Relaxed structures: SrCaAl2O6

One point defect at a time was put into SrCaAl2O6: O vacancy (site 1 of 2); O vacancy (site 2 of 2); Al vacancy. The perfect cell has 30 atoms. Its lattice was held, and the atoms relaxed.

A neutral O vacancy (site 1 of 2) in SrCaAl2O6 (P4/mmm), 30-atom cell, relaxed in PBE (VASP):
29
Lattice="5.3698 0 3.7897 0 5.3698 3.7897 -5.3698 -5.3698 3.7897" pbc="T T T"
O -1.374 -1.374 1.763
Sr -2.647 -2.647 3.729
O 2.534 0.123 3.728
O 0.123 2.534 3.728
O -0.026 -2.623 3.788
O -2.623 -0.026 3.788
Sr 2.72 2.72 3.84
Ca -0.047 -0.047 3.889
O -1.49 -3.956 5.691
Al -0.014 -2.704 5.709
O -3.956 -1.49 5.691
O 1.318 -1.321 5.706
Al -2.704 -0.014 5.709
Al 2.703 0.012 5.66
O 4.209 1.239 5.666
O -1.321 1.318 5.706
Al 0.012 2.703 5.66
O 1.239 4.209 5.666
O -1.277 -1.277 5.821
O 1.383 1.383 5.769
Ca 0.082 0.082 7.501
O 0.115 -2.871 7.645
O -2.871 0.115 7.645
Sr 2.663 2.663 7.602
O 1.252 1.252 9.376
Al -0.089 -2.586 9.474
O -1.318 -1.318 9.484
Al -2.586 -0.089 9.474
Ca -0.016 -0.016 11.318

A neutral O vacancy (site 2 of 2) in SrCaAl2O6 (P4/mmm), 30-atom cell, relaxed in PBE (VASP):
29
Lattice="5.3698 0 3.7897 0 5.3698 3.7897 -5.3698 -5.3698 3.7897" pbc="T T T"
O -1.339 -1.308 1.862
Al 0.003 2.693 2.071
Sr -2.636 -2.673 3.778
O 2.569 -0.051 3.78
Ca 0 0 3.79
O -2.569 0.051 3.8
O -0.002 2.653 3.844
Sr 2.636 2.673 3.801
Ca 0.001 5.302 3.83
O -4.066 -3.973 5.55
Al -0.003 -2.693 5.508
O 4.105 1.383 5.493
O -4.082 -1.35 5.551
O 1.326 4.066 5.647
Al -2.689 -0.008 5.694
Al 2.685 0 5.685
O -1.326 1.304 5.722
O 1.339 1.308 5.717
Al 0 2.685 5.685
O -1.288 -4.02 5.818
O -1.304 -1.396 5.819
O 1.265 -1.383 5.876
Ca -0.001 0.068 7.54
O 0.002 2.717 7.525
O -2.685 0 7.579
Sr 2.685 2.685 7.579
O -1.275 -1.348 9.378
Al -2.681 0.008 9.464
O 1.275 1.348 9.57

A neutral Al vacancy in SrCaAl2O6 (P4/mmm), 30-atom cell, relaxed in PBE (VASP):
29
Lattice="5.3698 0 3.7897 0 5.3698 3.7897 -5.3698 -5.3698 3.7897" pbc="T T T"
Ca 0 0 0
O -1.471 -1.466 1.891
Al 2.685 0 1.895
O 1.409 1.245 1.903
O 0 -2.685 3.79
O 2.567 -0.098 3.759
O -2.685 0 3.79
Ca 0.004 0.025 3.808
Sr 2.685 2.685 3.79
Sr -2.738 -2.672 3.85
O 0.45 3.252 4.125
O -3.878 -1.019 5.154
O 1.125 3.929 5.362
O -1.256 1.313 5.503
Al 0.103 -2.589 5.551
Al 2.573 -0.114 5.64
O 1.285 1.284 5.647
O -1.285 -1.284 5.722
Al -2.573 0.114 5.729
Al -0.103 2.589 5.818
O 1.256 -1.313 5.866
O -1.125 -3.929 6.008
O 3.878 1.019 6.215
O -0.45 -3.252 7.244
Sr 2.738 2.672 7.519
Ca -0.004 -0.025 7.561
O -2.567 0.098 7.61
O -1.409 -1.245 9.466
O 1.471 1.466 9.478
